Relaxed structures: CaRh3GaGe

One point defect at a time was put into CaRh3GaGe: Ca vacancy; Ga-on-Ge antisite. The perfect cell has 36 atoms. Its lattice was held, and the atoms relaxed.

CaRh3GaGe (P-6m2), relaxed in PBEsol:
{"group": "P-6m2", "cell": {"a": 5.593, "c": 3.726}, "sites": [["Ca", "1a", 0, 0, 0], ["Ga", "1e", "2/3", "1/3", 0], ["Ge", "1c", "1/3", "2/3", 0], ["Rh", "3k", 0.0015, 0.5008, 0.5]]}

A neutral Ca vacancy in CaRh3GaGe (P-6m2), 36-atom cell, relaxed in r2SCAN:
{"group": "R32", "cell": {"a": 9.804, "c": 22.19}, "sites": [["Ca", "3b", 0, 0, 0.5], ["Ca", "6c", 0, 0, 0.139], ["Ca", "6c", 0, 0, 0.3257], ["Ga", "9d", 0, 0.3153, 0], ["Ga", "9e", 0, 0.3313, 0.5], ["Ge", "9d", 0, 0.6794, 0], ["Ge", "9e", 0, 0.6706, 0.5], ["Rh", "18f", 0.0026, 0.5006, 0.0803], ["Rh", "18f", 0.0125, 0.5085, 0.4189], ["Rh", "18f", 0.0157, 0.5095, 0.2494]]}

A neutral Ca vacancy in CaRh3GaGe (P-6m2), 36-atom cell, relaxed in PBEsol:
{"group": "R32", "cell": {"a": 9.687, "c": 22.359}, "sites": [["Ca", "3b", 0, 0, 0.5], ["Ca", "6c", 0, 0, 0.1407], ["Ca", "6c", 0, 0, 0.3264], ["Ga", "9d", 0, 0.3143, 0], ["Ga", "9e", 0, 0.3314, 0.5], ["Ge", "9d", 0, 0.6803, 0], ["Ge", "9e", 0, 0.6703, 0.5], ["Rh", "18f", 0.0028, 0.5004, 0.0803], ["Rh", "18f", 0.0134, 0.5088, 0.4188], ["Rh", "18f", 0.0167, 0.5099, 0.2493]]}

A neutral Ga-on-Ge antisite in CaRh3GaGe (P-6m2), 36-atom cell, relaxed in r2SCAN:
{"group": "R32", "cell": {"a": 9.804, "c": 22.19}, "sites": [["Ca", "9d", 0, 0.334, 0], ["Ca", "9e", 0, 0.3353, 0.5], ["Ga", "3b", 0, 0, 0.5], ["Ga", "9d", 0, 0.669, 0], ["Ga", "9e", 0, 0.6746, 0.5], ["Ge", "3a", 0, 0, 0], ["Ge", "6c", 0, 0, 0.167], ["Ge", "6c", 0, 0, 0.3315], ["Rh", "18f", 0.0001, 0.8344, 0.0841], ["Rh", "18f", 0.0004, 0.8351, 0.5856], ["Rh", "18f", 0.0004, 0.8332, 0.7507]]}

A neutral Ga-on-Ge antisite in CaRh3GaGe (P-6m2), 36-atom cell, relaxed in PBEsol:
{"group": "R32", "cell": {"a": 9.687, "c": 22.359}, "sites": [["Ca", "9d", 0, 0.335, 0], ["Ca", "9e", 0, 0.334, 0.5], ["Ga", "3a", 0, 0, 0], ["Ga", "9d", 0, 0.6736, 0], ["Ga", "9e", 0, 0.669, 0.5], ["Ge", "3b", 0, 0, 0.5], ["Ge", "6c", 0, 0, 0.1682], ["Ge", "6c", 0, 0, 0.333], ["Rh", "18f", 0.0001, 0.8342, 0.416], ["Rh", "18f", 0.0003, 0.8348, 0.0854], ["Rh", "18f", 0.0005, 0.8332, 0.2506]]}
